Relaxed structures: HfSn2S6

Biaxial strain was applied to a sheet of HfSn2S6 in its plane. Positive strain is tensile. Only the atoms relaxed in the strained cells.

A sheet of HfSn2S6, relaxed in r2SCAN (VASP):
9
Lattice="9.7298 -0.0007 0 -0.6864 3.5905 0 0 0 15.9619" pbc="T T F"
S 4.148 0.793 6.527
S 0.668 1.988 6.538
S 6.955 3.19 6.52
Hf 0 0 7.981
Sn 6.262 1.197 7.971
Sn 2.781 2.393 7.99
S 2.088 0.399 9.442
S 8.376 1.601 9.424
S 4.895 2.797 9.435

A sheet of HfSn2S6, relaxed in PBEsol (Quantum ESPRESSO):
9
Lattice="9.662 -0.0009 0 -0.6817 3.5658 0 0 0 15.9619" pbc="T T F"
S 4.114 0.787 6.515
S 0.651 1.973 6.526
S 6.914 3.17 6.503
Hf 0 0 7.981
Sn 6.222 1.19 7.968
Sn 2.758 2.375 7.994
S 8.329 1.592 9.436
S 4.866 2.778 9.447
S 2.066 0.395 9.459

A sheet of HfSn2S6, +1.2% biaxial strain in its plane, relaxed in r2SCAN (VASP):
9
Lattice="9.847 -0.0007 0 -0.6947 3.6337 0 0 0 15.9619" pbc="T T F"
S 4.199 0.803 6.542
S 7.039 3.229 6.539
S 0.676 2.012 6.558
Hf 0 0 7.981
Sn 6.336 1.211 7.973
Sn 2.816 2.422 7.989
S 2.114 0.404 9.423
S 8.476 1.62 9.403
S 4.953 2.83 9.42

A sheet of HfSn2S6, +1.2% biaxial strain in its plane, relaxed in PBEsol (Quantum ESPRESSO):
9
Lattice="9.7778 -0.0009 0 -0.6899 3.6086 0 0 0 15.9619" pbc="T T F"
S 4.165 0.796 6.529
S 0.659 1.996 6.547
S 6.996 3.208 6.524
Hf 0 0 7.981
Sn 6.295 1.203 7.971
Sn 2.793 2.404 7.991
S 2.092 0.4 9.438
S 8.429 1.611 9.415
S 4.923 2.811 9.432

A sheet of HfSn2S6, +2.4% biaxial strain in its plane, relaxed in r2SCAN (VASP):
9
Lattice="9.9637 -0.0007 0 -0.7029 3.6768 0 0 0 15.9619" pbc="T T F"
S 4.249 0.812 6.556
S 0.684 2.036 6.579
S 7.122 3.267 6.558
Hf 0 0 7.981
Sn 6.41 1.225 7.974
Sn 2.851 2.451 7.988
S 2.139 0.409 9.404
S 8.577 1.64 9.382
S 5.012 2.864 9.406

A sheet of HfSn2S6, +2.4% biaxial strain in its plane, relaxed in PBEsol (Quantum ESPRESSO):
9
Lattice="9.8938 -0.001 0 -0.6981 3.6514 0 0 0 15.9619" pbc="T T F"
S 4.216 0.806 6.545
S 7.079 3.246 6.545
S 0.668 2.02 6.569
Hf 0 0 7.981
Sn 6.368 1.217 7.972
Sn 2.827 2.433 7.99
S 2.117 0.405 9.417
S 8.528 1.63 9.393
S 4.98 2.844 9.417

A sheet of HfSn2S6, +4.8% biaxial strain in its plane, relaxed in r2SCAN (VASP):
9
Lattice="10.1973 -0.0008 0 -0.7194 3.7629 0 0 0 15.9619" pbc="T T F"
S 4.351 0.832 6.587
S 0.7 2.084 6.624
S 7.291 3.344 6.598
Hf 0 0 7.981
Sn 6.558 1.254 7.977
Sn 2.92 2.508 7.985
S 8.778 1.678 9.338
S 2.187 0.418 9.364
S 5.127 2.93 9.375

A sheet of HfSn2S6, +4.8% biaxial strain in its plane, relaxed in PBEsol (Quantum ESPRESSO):
9
Lattice="10.1257 -0.001 0 -0.7144 3.7369 0 0 0 15.9619" pbc="T T F"
S 4.319 0.826 6.575
S 0.685 2.068 6.617
S 7.245 3.322 6.589
Hf 0 0 7.981
Sn 6.513 1.245 7.977
Sn 2.899 2.491 7.985
S 8.726 1.668 9.345
S 2.166 0.414 9.373
S 5.093 2.91 9.387
